Relaxed structures: La2ZnTi3O10

Hydrostatic pressure was applied to La2ZnTi3O10. The atoms and the lattice relaxed at each pressure.

La2ZnTi3O10 (I-4m2), at 4 GPa, relaxed in PBE (Quantum ESPRESSO):
{"group": "I-4m2", "cell": {"a": 3.826, "c": 26.805}, "sites": [["La", "4e", 0, 0, 0.4196], ["O", "4e", 0, 0, 0.0723], ["O", "4e", 0, 0, 0.2241], ["O", "4f", 0, 0.5, 0.0009], ["O", "4f", 0, 0.5, 0.1434], ["O", "4f", 0, 0.5, 0.6402], ["Ti", "2a", 0, 0, 0], ["Ti", "4e", 0, 0, 0.1574], ["Zn", "2c", 0, 0.5, 0.25]]}

La2ZnTi3O10 (I-4m2), at 8 GPa, relaxed in PBE (Quantum ESPRESSO):
{"group": "I-4m2", "cell": {"a": 3.814, "c": 26.246}, "sites": [["La", "4e", 0, 0, 0.4189], ["O", "4e", 0, 0, 0.0733], ["O", "4e", 0, 0, 0.2264], ["O", "4f", 0, 0.5, 0.0009], ["O", "4f", 0, 0.5, 0.1449], ["O", "4f", 0, 0.5, 0.6416], ["Ti", "2a", 0, 0, 0], ["Ti", "4e", 0, 0, 0.1588], ["Zn", "2c", 0, 0.5, 0.25]]}

La2ZnTi3O10 (I-4m2), at 12 GPa, relaxed in PBE (Quantum ESPRESSO):
{"group": "I-4m2", "cell": {"a": 3.806, "c": 25.662}, "sites": [["La", "4e", 0, 0, 0.4181], ["O", "4e", 0, 0, 0.0744], ["O", "4e", 0, 0, 0.2292], ["O", "4f", 0, 0.5, 0.0009], ["O", "4f", 0, 0.5, 0.1467], ["O", "4f", 0, 0.5, 0.6432], ["Ti", "2a", 0, 0, 0], ["Ti", "4e", 0, 0, 0.1604], ["Zn", "2c", 0, 0.5, 0.25]]}
